Relaxed structures: Hf3ZrC4

In Hf3ZrC4, one Hf atom in 12 (site 2 of 2) was replaced by Nb, Mo or Ta. All runs used one cell of 32 atoms, in which the atoms and the lattice relaxed.

Nb substituting for Hf (site 2 of 2) in Hf3ZrC4 (R-3m), 1 in 12, relaxed in PBE (VASP):
{"group": "R-3m", "cell": {"a": 6.577, "c": 32.229}, "sites": [["C", "6c", 0, 0, 0.1254], ["C", "6c", 0, 0, 0.376], ["C", "18h", 0.0004, 0.5002, 0.3761], ["C", "18h", 0.0045, 0.5023, 0.1259], ["Hf", "6c", 0, 0, 0.2494], ["Hf", "9d", 0, 0.5, 0.5], ["Hf", "18h", 0.0004, 0.5002, 0.2495], ["Nb", "3b", 0, 0, 0.5], ["Zr", "3a", 0, 0, 0], ["Zr", "9e", 0, 0.5, 0]]}

Mo substituting for Hf (site 2 of 2) in Hf3ZrC4 (R-3m), 1 in 12, relaxed in PBE (VASP):
{"group": "R-3m", "cell": {"a": 6.565, "c": 32.158}, "sites": [["C", "6c", 0, 0, 0.1238], ["C", "6c", 0, 0, 0.3743], ["C", "18h", 0.0004, 0.5002, 0.8762], ["C", "18h", 0.0069, 0.5035, 0.6263], ["Hf", "6c", 0, 0, 0.2511], ["Hf", "9e", 0, 0.5, 0], ["Hf", "18h", 0.0011, 0.5005, 0.7493], ["Mo", "3a", 0, 0, 0], ["Zr", "3b", 0, 0, 0.5], ["Zr", "9d", 0, 0.5, 0.5]]}

Ta substituting for Hf (site 2 of 2) in Hf3ZrC4 (R-3m), 1 in 12, relaxed in PBE (VASP):
{"group": "R-3m", "cell": {"a": 6.576, "c": 32.228}, "sites": [["C", "6c", 0, 0, 0.1254], ["C", "6c", 0, 0, 0.376], ["C", "18h", 0.0005, 0.5003, 0.3761], ["C", "18h", 0.0056, 0.5028, 0.1261], ["Hf", "6c", 0, 0, 0.2493], ["Hf", "9d", 0, 0.5, 0.5], ["Hf", "18h", 0.0003, 0.5001, 0.2495], ["Ta", "3b", 0, 0, 0.5], ["Zr", "3a", 0, 0, 0], ["Zr", "9e", 0, 0.5, 0]]}
